Computed properties of Mg8In6AlCd (I4/mmm)

Mg8In6AlCd was built from Mg4In3Ga (P4/mmm) by replacing Ga by Cd, then replacing 50% of the Cd by Al in an ordered pattern.

r2SCAN: meta-GGA DFT (VASP), gave the structure
MACE-MPA-0: machine-learned potential, relaxed for itself

Computing times, on virtual CPUs of a shared AMD EPYC server
Method | k-points | One run
r2SCAN (VASP) | 7×7×7 | 3.1 min on 16 CPUs
rMGGAC (VASP) | 7×7×7 | 21 min on 16 CPUs
MACE-MPA-0 | n/a | under 1 s on 1 CPU
One run is the wall time to compute the 16-atom cell from scratch, at fixed geometry with those k-points, plus any analysis of its bands, orbitals and charges, which differs between methods.

The density of states is a broadened average over interpolated bands, and can be 20% or more from the value at the Fermi level itself. The k-mesh alone can make changes of about 3% in the density of states, so its trend here is hardly resolved.

Property | r2SCAN | MACE-MPA-0
Formation energy (eV/atom) | −0.103 | −0.072
Volume per atom (Å³) | 21.96 | 22.80
Bulk modulus (GPa) | n/a | 40
Density of states within 0.4 eV of E_F (states/eV per atom) | 0.35 | n/a

It has no band gap in r2SCAN.

At 0 K, MACE-MPA-0 finds no imaginary vibration in a supercell of 64 atoms. Its r2SCAN energy of mixing from Mg4In3Cd and Mg4In3Al in the P4/mmm structure is +4 meV/atom.

{"space_group": "I4/mmm (No. 139)", "abc_angstrom": [4.515, 4.515, 34.475], "angles": [90, 90, 90], "sites": [["Mg", "8g", 0, 0.5, 0.1862], ["Mg", "8g", 0, 0.5, 0.0582], ["Al", "2b", 0, 0, 0.5], ["Cd", "2a", 0, 0, 0], ["In", "4e", 0, 0, 0.25], ["In", "4e", 0, 0, 0.3773], ["In", "4e", 0, 0, 0.1225]]}